Relaxed structures: WHf2SiO8

Hydrostatic pressure was applied to WHf2SiO8. The atoms and the lattice relaxed at each pressure.

WHf2SiO8 (Pm), unstable to distortion according to a learned potential, relaxed in vdW-DF-C09 (SIESTA):
{"group": "Pm", "cell": {"a": 4.699, "b": 3.009, "c": 9.374, "beta": 90.12}, "sites": [["Hf", "1a", 0.9979, 0, 0.0054], ["Hf", "1b", 0.4938, 0.5, 0.7341], ["O", "1a", 0.2756, 0, 0.6266], ["O", "1a", 0.316, 0, 0.1532], ["O", "1a", 0.6858, 0, 0.8393], ["O", "1a", 0.7392, 0, 0.3658], ["O", "1b", 0.1852, 0.5, 0.4083], ["O", "1b", 0.1877, 0.5, 0.8951], ["O", "1b", 0.7899, 0.5, 0.1138], ["O", "1b", 0.8283, 0.5, 0.5852], ["Si", "1a", 0.0002, 0, 0.5003], ["W", "1b", 0.5005, 0.5, 0.2729]]}

WHf2SiO8 (Pm), at 1.5 GPa, relaxed in r2SCAN (VASP):
{"group": "Pm", "cell": {"a": 4.675, "b": 2.986, "c": 9.374, "beta": 90.1}, "sites": [["Hf", "1a", 0.9969, 0, 0.0055], ["Hf", "1b", 0.4922, 0.5, 0.7344], ["O", "1a", 0.2694, 0, 0.6283], ["O", "1a", 0.3121, 0, 0.1535], ["O", "1a", 0.6875, 0, 0.8376], ["O", "1a", 0.7539, 0, 0.3633], ["O", "1b", 0.1886, 0.5, 0.8954], ["O", "1b", 0.1902, 0.5, 0.4125], ["O", "1b", 0.7845, 0.5, 0.1107], ["O", "1b", 0.8251, 0.5, 0.583], ["Si", "1a", 0.0001, 0, 0.5011], ["W", "1b", 0.4997, 0.5, 0.2746]]}

WHf2SiO8 (Pm), at 1.5 GPa, relaxed in PBEsol (VASP):
{"group": "Pm", "cell": {"a": 4.684, "b": 2.978, "c": 9.353, "beta": 90.01}, "sites": [["Hf", "1a", 0.9975, 0, 0.9957], ["Hf", "1b", 0.4947, 0.5, 0.2664], ["O", "1a", 0.2753, 0, 0.3734], ["O", "1a", 0.311, 0, 0.8466], ["O", "1a", 0.6874, 0, 0.1611], ["O", "1a", 0.7394, 0, 0.6323], ["O", "1b", 0.1849, 0.5, 0.5909], ["O", "1b", 0.1901, 0.5, 0.105], ["O", "1b", 0.7884, 0.5, 0.887], ["O", "1b", 0.83, 0.5, 0.4147], ["Si", "1a", 0.0009, 0, 0.4994], ["W", "1b", 0.5006, 0.5, 0.7276]]}

WHf2SiO8 (Pm), at 1.5 GPa, relaxed in vdW-DF-C09 (SIESTA):
{"group": "Pm", "cell": {"a": 4.692, "b": 3.003, "c": 9.347, "beta": 90.12}, "sites": [["Hf", "1a", 0.9978, 0, 0.0054], ["Hf", "1b", 0.4938, 0.5, 0.7341], ["O", "1a", 0.2763, 0, 0.6261], ["O", "1a", 0.3172, 0, 0.1526], ["O", "1a", 0.6855, 0, 0.8398], ["O", "1a", 0.7383, 0, 0.3662], ["O", "1b", 0.1837, 0.5, 0.4079], ["O", "1b", 0.1873, 0.5, 0.8946], ["O", "1b", 0.7909, 0.5, 0.1143], ["O", "1b", 0.8289, 0.5, 0.5857], ["Si", "1a", 0, 0, 0.5003], ["W", "1b", 0.5003, 0.5, 0.273]]}

WHf2SiO8 (Pm), at 3 GPa, relaxed in r2SCAN (VASP):
{"group": "Pm", "cell": {"a": 4.665, "b": 2.981, "c": 9.356, "beta": 90.1}, "sites": [["Hf", "1a", 0.9967, 0, 0.0054], ["Hf", "1b", 0.4923, 0.5, 0.7344], ["O", "1a", 0.269, 0, 0.6284], ["O", "1a", 0.3119, 0, 0.1535], ["O", "1a", 0.6882, 0, 0.8377], ["O", "1a", 0.7545, 0, 0.3629], ["O", "1b", 0.1891, 0.5, 0.8955], ["O", "1b", 0.19, 0.5, 0.4128], ["O", "1b", 0.784, 0.5, 0.1106], ["O", "1b", 0.8246, 0.5, 0.5829], ["Si", "1a", 0, 0, 0.5011], ["W", "1b", 0.4996, 0.5, 0.2747]]}

WHf2SiO8 (Pm), at 3 GPa, relaxed in PBEsol (VASP):
{"group": "Pm", "cell": {"a": 4.677, "b": 2.972, "c": 9.33, "beta": 90.01}, "sites": [["Hf", "1a", 0.9974, 0, 0.9957], ["Hf", "1b", 0.4947, 0.5, 0.2664], ["O", "1a", 0.2756, 0, 0.3737], ["O", "1a", 0.3117, 0, 0.847], ["O", "1a", 0.6874, 0, 0.1607], ["O", "1a", 0.7391, 0, 0.6321], ["O", "1b", 0.1839, 0.5, 0.591], ["O", "1b", 0.1901, 0.5, 0.1053], ["O", "1b", 0.7887, 0.5, 0.8867], ["O", "1b", 0.8302, 0.5, 0.4144], ["Si", "1a", 0.0008, 0, 0.4994], ["W", "1b", 0.5004, 0.5, 0.7275]]}

WHf2SiO8 (Pm), at 3 GPa, relaxed in vdW-DF-C09 (SIESTA):
{"group": "Pm", "cell": {"a": 4.69, "b": 2.998, "c": 9.306, "beta": 90.13}, "sites": [["Hf", "1a", 0.9978, 0, 0.0054], ["Hf", "1b", 0.4938, 0.5, 0.734], ["O", "1a", 0.279, 0, 0.6246], ["O", "1a", 0.3204, 0, 0.1511], ["O", "1a", 0.6835, 0, 0.8411], ["O", "1a", 0.7353, 0, 0.3677], ["O", "1b", 0.1804, 0.5, 0.4066], ["O", "1b", 0.1851, 0.5, 0.8933], ["O", "1b", 0.7938, 0.5, 0.1159], ["O", "1b", 0.8311, 0.5, 0.587], ["Si", "1a", 0, 0, 0.5003], ["W", "1b", 0.4997, 0.5, 0.273]]}

WHf2SiO8 (Pm), at 4.5 GPa, relaxed in r2SCAN (VASP):
{"group": "Pm", "cell": {"a": 4.656, "b": 2.975, "c": 9.339, "beta": 90.1}, "sites": [["Hf", "1a", 0.9965, 0, 0.0054], ["Hf", "1b", 0.4923, 0.5, 0.7344], ["O", "1a", 0.2687, 0, 0.6285], ["O", "1a", 0.312, 0, 0.1535], ["O", "1a", 0.6888, 0, 0.8377], ["O", "1a", 0.755, 0, 0.3627], ["O", "1b", 0.1896, 0.5, 0.8955], ["O", "1b", 0.1897, 0.5, 0.413], ["O", "1b", 0.7835, 0.5, 0.1106], ["O", "1b", 0.8241, 0.5, 0.5829], ["Si", "1a", 0, 0, 0.5011], ["W", "1b", 0.4996, 0.5, 0.2748]]}

WHf2SiO8 (Pm), at 4.5 GPa, relaxed in PBEsol (VASP):
{"group": "Pm", "cell": {"a": 4.67, "b": 2.968, "c": 9.306, "beta": 90.01}, "sites": [["Hf", "1a", 0.9972, 0, 0.9958], ["Hf", "1b", 0.4947, 0.5, 0.2664], ["O", "1a", 0.2761, 0, 0.3741], ["O", "1a", 0.3126, 0, 0.8475], ["O", "1a", 0.6873, 0, 0.1603], ["O", "1a", 0.7384, 0, 0.6318], ["O", "1b", 0.1828, 0.5, 0.5912], ["O", "1b", 0.1899, 0.5, 0.1057], ["O", "1b", 0.7894, 0.5, 0.8863], ["O", "1b", 0.8306, 0.5, 0.4141], ["Si", "1a", 0.0007, 0, 0.4994], ["W", "1b", 0.5002, 0.5, 0.7275]]}

WHf2SiO8 (Pm), at 4.5 GPa, relaxed in vdW-DF-C09 (SIESTA):
{"group": "Pm", "cell": {"a": 4.691, "b": 2.993, "c": 9.26, "beta": 90.13}, "sites": [["Hf", "1a", 0.9978, 0, 0.0053], ["Hf", "1b", 0.4939, 0.5, 0.7339], ["O", "1a", 0.2821, 0, 0.6227], ["O", "1a", 0.3246, 0, 0.1491], ["O", "1a", 0.6807, 0, 0.8428], ["O", "1a", 0.7313, 0, 0.3697], ["O", "1b", 0.1765, 0.5, 0.405], ["O", "1b", 0.1822, 0.5, 0.8916], ["O", "1b", 0.7977, 0.5, 0.1179], ["O", "1b", 0.8341, 0.5, 0.5887], ["Si", "1a", 0, 0, 0.5003], ["W", "1b", 0.4992, 0.5, 0.273]]}
